Relaxed structures: TaNbN2

In TaNbN2, every N atom was replaced by C or P. Each began in the structure of TaNbN2, and the atoms and the lattice relaxed within its symmetry.

TaNbN2 (P3m1), unstable to distortion according to a learned potential, relaxed in PBE:
{"group": "P3m1", "cell": {"a": 3.169, "c": 18.187}, "sites": [["N", "1b", "1/3", "2/3", 0.1191], ["N", "1b", "1/3", "2/3", 0.4522], ["N", "1b", "1/3", "2/3", 0.7858], ["N", "1c", "2/3", "1/3", 0.2843], ["N", "1c", "2/3", "1/3", 0.6186], ["N", "1c", "2/3", "1/3", 0.9518], ["Nb", "1b", "1/3", "2/3", 0.0091], ["Nb", "1b", "1/3", "2/3", 0.6769], ["Nb", "1c", "2/3", "1/3", 0.8429], ["Ta", "1b", "1/3", "2/3", 0.3434], ["Ta", "1c", "2/3", "1/3", 0.1755], ["Ta", "1c", "2/3", "1/3", 0.5104]]}

TaNbC2 (P-6m2), relaxed in PBE:
{"group": "P-6m2", "cell": {"a": 3.723, "c": 13.22}, "sites": [["C", "1b", 0, 0, 0.5], ["C", "1c", "1/3", "2/3", 0], ["C", "2g", 0, 0, 0.1659], ["C", "2h", "1/3", "2/3", 0.3327], ["Nb", "1d", "1/3", "2/3", 0.5], ["Nb", "2g", 0, 0, 0.3333], ["Ta", "1a", 0, 0, 0], ["Ta", "2h", "1/3", "2/3", 0.1667]]}

TaNbP2 (P3m1), unstable to distortion according to a learned potential, relaxed in PBE:
{"group": "P3m1", "cell": {"a": 3.426, "c": 23.102}, "sites": [["Nb", "1b", "1/3", "2/3", 0.0116], ["Nb", "1b", "1/3", "2/3", 0.6786], ["Nb", "1c", "2/3", "1/3", 0.8449], ["P", "1b", "1/3", "2/3", 0.1166], ["P", "1b", "1/3", "2/3", 0.45], ["P", "1b", "1/3", "2/3", 0.7831], ["P", "1c", "2/3", "1/3", 0.2832], ["P", "1c", "2/3", "1/3", 0.6164], ["P", "1c", "2/3", "1/3", 0.9497], ["Ta", "1b", "1/3", "2/3", 0.3454], ["Ta", "1c", "2/3", "1/3", 0.1784], ["Ta", "1c", "2/3", "1/3", 0.5121]]}

TaNbC2 (P3m1), held on the lattice of TaNbN2, relaxed in PBE:
{"group": "P3m1", "cell": {"a": 3.169, "c": 18.187}, "sites": [["C", "1b", "1/3", "2/3", 0.1227], ["C", "1b", "1/3", "2/3", 0.4554], ["C", "1b", "1/3", "2/3", 0.7883], ["C", "1c", "2/3", "1/3", 0.289], ["C", "1c", "2/3", "1/3", 0.6213], ["C", "1c", "2/3", "1/3", 0.9552], ["Nb", "1b", "1/3", "2/3", 0.0061], ["Nb", "1b", "1/3", "2/3", 0.6735], ["Nb", "1c", "2/3", "1/3", 0.8398], ["Ta", "1b", "1/3", "2/3", 0.3395], ["Ta", "1c", "2/3", "1/3", 0.1727], ["Ta", "1c", "2/3", "1/3", 0.5064]]}
